Relaxed structures: Ca3Pd8Au

In Ca3Pd8Au, one Au atom in 4 was replaced by Cu or Zn. All runs used one cell of 48 atoms, in which the atoms and the lattice relaxed.

Ca3Pd8Au (R3m), relaxed in r2SCAN:
{"group": "R3m", "cell": {"a": 5.357, "c": 26.296}, "sites": [["Au", "3a", 0, 0, 0.636], ["Ca", "3a", 0, 0, 0.1302], ["Ca", "3a", 0, 0, 0.5156], ["Ca", "3a", 0, 0, 0], ["Pd", "3a", 0, 0, 0.3182], ["Pd", "3a", 0, 0, 0.8184], ["Pd", "9b", 0.1669, 0.3337, 0.9022], ["Pd", "9b", 0.1671, 0.3341, 0.4013]]}

Ca3Pd8Au (R3m), relaxed in PBEsol:
{"group": "R3m", "cell": {"a": 5.31, "c": 26.07}, "sites": [["Au", "3a", 0, 0, 0.3653], ["Ca", "3a", 0, 0, 0.4855], ["Ca", "3a", 0, 0, 0.8695], ["Ca", "3a", 0, 0, 0.9993], ["Pd", "3a", 0, 0, 0.1814], ["Pd", "3a", 0, 0, 0.6816], ["Pd", "9b", 0.0001, 0.5001, 0.4307], ["Pd", "9b", 0.0013, 0.5006, 0.9321]]}

Cu substituting for Au in Ca3Pd8Au (R3m), 1 in 4, relaxed in r2SCAN:
{"group": "R3m", "cell": {"a": 10.717, "c": 26.265}, "sites": [["Au", "9b", 0.0001, 0.5001, 0.1361], ["Ca", "3a", 0, 0, 0.0174], ["Ca", "3a", 0, 0, 0.4997], ["Ca", "3a", 0, 0, 0.6298], ["Ca", "9b", 0, 0.5, 0.0156], ["Ca", "9b", 0.0012, 0.5006, 0.63], ["Ca", "9b", 0.0022, 0.5011, 0.4997], ["Cu", "3a", 0, 0, 0.1481], ["Pd", "3a", 0, 0, 0.3183], ["Pd", "3a", 0, 0, 0.8179], ["Pd", "9b", 0.0004, 0.5002, 0.318], ["Pd", "9b", 0.0041, 0.502, 0.8177], ["Pd", "9b", 0.0829, 0.1659, 0.2343], ["Pd", "9b", 0.0833, 0.1665, 0.7352], ["Pd", "9b", 0.167, 0.0835, 0.9011], ["Pd", "9b", 0.1673, 0.0837, 0.4023], ["Pd", "18c", 0.0001, 0.2504, 0.5674], ["Pd", "18c", 0.0831, 0.4164, 0.735]]}

Cu substituting for Au in Ca3Pd8Au (R3m), 1 in 4, relaxed in PBEsol:
{"group": "R3m", "cell": {"a": 10.621, "c": 26.037}, "sites": [["Au", "9b", 0.1668, 0.3335, 0.4681], ["Ca", "3a", 0, 0, 0.0164], ["Ca", "3a", 0, 0, 0.5004], ["Ca", "3a", 0, 0, 0.6302], ["Ca", "9b", 0.001, 0.5005, 0.6303], ["Ca", "9b", 0.0015, 0.5007, 0.5005], ["Ca", "9b", 0.1667, 0.3334, 0.3478], ["Cu", "3a", 0, 0, 0.1443], ["Pd", "3a", 0, 0, 0.3182], ["Pd", "3a", 0, 0, 0.8182], ["Pd", "9b", 0.0002, 0.5001, 0.3184], ["Pd", "9b", 0.0022, 0.5011, 0.818], ["Pd", "9b", 0.0828, 0.1656, 0.2339], ["Pd", "9b", 0.0833, 0.1667, 0.7358], ["Pd", "9b", 0.167, 0.0835, 0.4025], ["Pd", "9b", 0.1672, 0.0836, 0.9012], ["Pd", "18c", 0.0004, 0.2505, 0.5674], ["Pd", "18c", 0.0832, 0.4164, 0.7357]]}

Zn substituting for Au in Ca3Pd8Au (R3m), 1 in 4, relaxed in r2SCAN:
{"group": "R3m", "cell": {"a": 10.717, "c": 26.306}, "sites": [["Au", "9b", 0.0048, 0.5024, 0.1357], ["Ca", "3a", 0, 0, 0.0156], ["Ca", "3a", 0, 0, 0.5007], ["Ca", "3a", 0, 0, 0.6297], ["Ca", "9b", 0.0007, 0.5003, 0.0157], ["Ca", "9b", 0.001, 0.5005, 0.6301], ["Ca", "9b", 0.0082, 0.5041, 0.4996], ["Pd", "3a", 0, 0, 0.3206], ["Pd", "3a", 0, 0, 0.8172], ["Pd", "9b", 0.0008, 0.5004, 0.3174], ["Pd", "9b", 0.0136, 0.5068, 0.8179], ["Pd", "9b", 0.0826, 0.1653, 0.2361], ["Pd", "9b", 0.0831, 0.1662, 0.7343], ["Pd", "9b", 0.167, 0.0835, 0.9007], ["Pd", "9b", 0.1678, 0.0839, 0.4042], ["Pd", "18c", 0.083, 0.4163, 0.2335], ["Pd", "18c", 0.0839, 0.4167, 0.7346], ["Zn", "3a", 0, 0, 0.1474]]}

Zn substituting for Au in Ca3Pd8Au (R3m), 1 in 4, relaxed in PBEsol:
{"group": "R3m", "cell": {"a": 10.621, "c": 26.07}, "sites": [["Au", "9b", 0.1677, 0.3354, 0.1988], ["Ca", "3a", 0, 0, 0.3697], ["Ca", "3a", 0, 0, 0.4993], ["Ca", "3a", 0, 0, 0.9863], ["Ca", "9b", 0.0001, 0.5, 0.3695], ["Ca", "9b", 0.1667, 0.3334, 0.3187], ["Ca", "9b", 0.1698, 0.3395, 0.8324], ["Pd", "3a", 0, 0, 0.1819], ["Pd", "3a", 0, 0, 0.6812], ["Pd", "9b", 0.0835, 0.167, 0.5971], ["Pd", "9b", 0.0837, 0.1673, 0.0988], ["Pd", "9b", 0.1652, 0.0826, 0.7658], ["Pd", "9b", 0.1665, 0.0833, 0.2645], ["Pd", "9b", 0.1667, 0.3335, 0.0149], ["Pd", "9b", 0.1688, 0.3376, 0.5151], ["Pd", "18c", 0.0003, 0.2495, 0.9307], ["Pd", "18c", 0.0835, 0.4163, 0.0991], ["Zn", "3a", 0, 0, 0.8605]]}
